Trigonal NiSnBr6 from first principles

The starting structure is that of FeCl3 (R-3), with Fe replaced by equal parts of Ni and Sn and Cl replaced by Br in one ordered arrangement.

Method
We optimised the atoms and lattice with plane-wave rev-vdW-DF2 in VASP, keeping the symmetry. We then ran the hybrid HSEsol (VASP) and PW91 (GPAW) on the result.

Computing times, on virtual CPUs of a shared server
Method | k-points | One run
rev-vdW-DF2 (VASP) | 5×5×5 | not given
PW91 (GPAW) | 5×5×5 | 4.5 min on 2 CPUs
HSEsol (VASP) | 3×3×3 | not given
One run is the wall time to compute the 8-atom cell from scratch, at fixed geometry with those k-points, plus any analysis of its bands, orbitals and charges, which differs between methods.

The formation energy's elemental references include the Br2 molecule. In rev-vdW-DF2, the conduction edge lies off the points of symmetry and was only roughly located, which at times puts the electron mass 10% or more off. The spins were started parallel, and another order may lie lower.

Structure
The crystal is trigonal (R3). Its primitive cell in JSON:
{"lattice_angstrom": [[3.2566, 1.8802, 6.1552], [-3.2566, 1.8802, 6.1552], [0.0, -3.7604, 6.1552]], "species": ["Ni", "Br", "Br", "Br", "Br", "Br", "Br", "Sn"], "fractional": [[0.3336, 0.3336, 0.3336], [0.9341, 0.5641, 0.2595], [0.2595, 0.9341, 0.5641], [0.4221, 0.7271, 0.093], [0.7271, 0.093, 0.4221], [0.093, 0.4221, 0.7271], [0.5641, 0.2595, 0.9341], [0.6663, 0.6663, 0.6663]]}

Properties
Band gap (eV): rev-vdW-DF2 gives 0.99, HSEsol gives 2.66, PW91 gives 1.17
Formation energy (eV/atom): rev-vdW-DF2 gives −0.793
Spin moment per atom (μB): rev-vdW-DF2 gives 0.25, HSEsol gives 0.25, PW91 gives 0.25
Volume per atom (Å³): rev-vdW-DF2 gives 28.27
Harmonic-mean electron mass (m_e): rev-vdW-DF2 gives 2.341, PW91 gives 2.499

In rev-vdW-DF2 the valence edge is mainly Br p and Ni d; the conduction edge is mainly Ni d and Br p.